Computed properties of Be2HgZnS4 (P3m1)

Be2HgZnS4 was built from Be2HgZnTe4 (P3m1; itself made from ZnTe by substitution) by replacing Te by S.

Method
Our DFT code relaxed the cell in HSE06, with our DFT code's soft PAW datasets, plane waves to 420 eV, Gaussian smearing of 0.02 eV. A copy was also relaxed with r2SCAN (our DFT code).

Computing times, on virtual CPUs of a shared AMD EPYC server
Method | k-points | One run
HSE06 (our DFT code) | 9×9×2 | 60 s on 2 CPUs
HSE06 (VASP) | 7×7×2 | not given
r2SCAN (our DFT code) | 9×9×2 | 25 s on 1 CPU
r2SCAN+D4 (VASP) | 9×9×2 | not given
MGGAC (VASP) | 9×9×2 | not given
B3PW91 (VASP) | 5×5×1 | not given
One run is the wall time to compute the 8-atom cell from scratch, at fixed geometry with those k-points, plus any analysis of its bands, orbitals and charges, which differs between methods. Semilocal runs correct the energies, forces and stresses of HSE06 (VASP) for a coarse k-mesh, and a single run's time leaves them out.

Spin-orbit coupling is left out of the properties listed below, though the crystal holds Hg. The formation energy's elemental references include the S8 molecule. For the thermal conductivity, force constants were fitted to randomly displaced supercells, with k-meshes of their own, for the phonons' Boltzmann equation with three-phonon, four-phonon and isotope scattering. The crystal is perfect, ordered and at its 0 K volume, and conduction and scattering by electrons are left out. With r2SCAN or PBEsol, half of about 90 measured crystals came within a fifth and nine in ten within a factor of 2, not counting the softest and most anharmonic, for which no value is given. A random alloy can conduct several times less than an ordered one, and tens of times less if its masses differ widely.

Properties
Method | Band gap (eV) | Formation energy (eV/atom) | Volume per atom (Å³) | Mean lattice thermal conductivity at 300 K (W/(m K))
HSE06 | 2.09 | −0.783 | 18.29 | n/a
r2SCAN | 1.43 | −0.816 | 18.26 | 3.91

In HSE06 the gap is direct; the valence edge is mainly S p; the conduction edge is mainly S s, Hg s and S p.

Stability
At 0 K, PBEsol in our DFT code finds a vibration that is very soft or unstable, though r2SCAN finds no imaginary vibration at the zone centre.

Structure
data_Be2HgZnS4
_symmetry_space_group_name_H-M 'P3m1'
_symmetry_Int_Tables_number 156
_cell_length_a 3.678
_cell_length_b 3.678
_cell_length_c 12.489
_cell_angle_alpha 90
_cell_angle_beta 90
_cell_angle_gamma 120
loop_
_atom_site_label
_atom_site_fract_x
_atom_site_fract_y
_atom_site_fract_z
Be1 0.6667 0.3333 0.2719
Be2 0.3333 0.6667 0.4922
Zn1 0.6667 0.3333 0.7311
S1 0.3333 0.6667 0.2198
S2 0.6667 0.3333 0.4391
S3 0.3333 0.6667 0.6585
S4 0.6667 0.3333 0.9154
Hg1 0.3333 0.6667 0.0219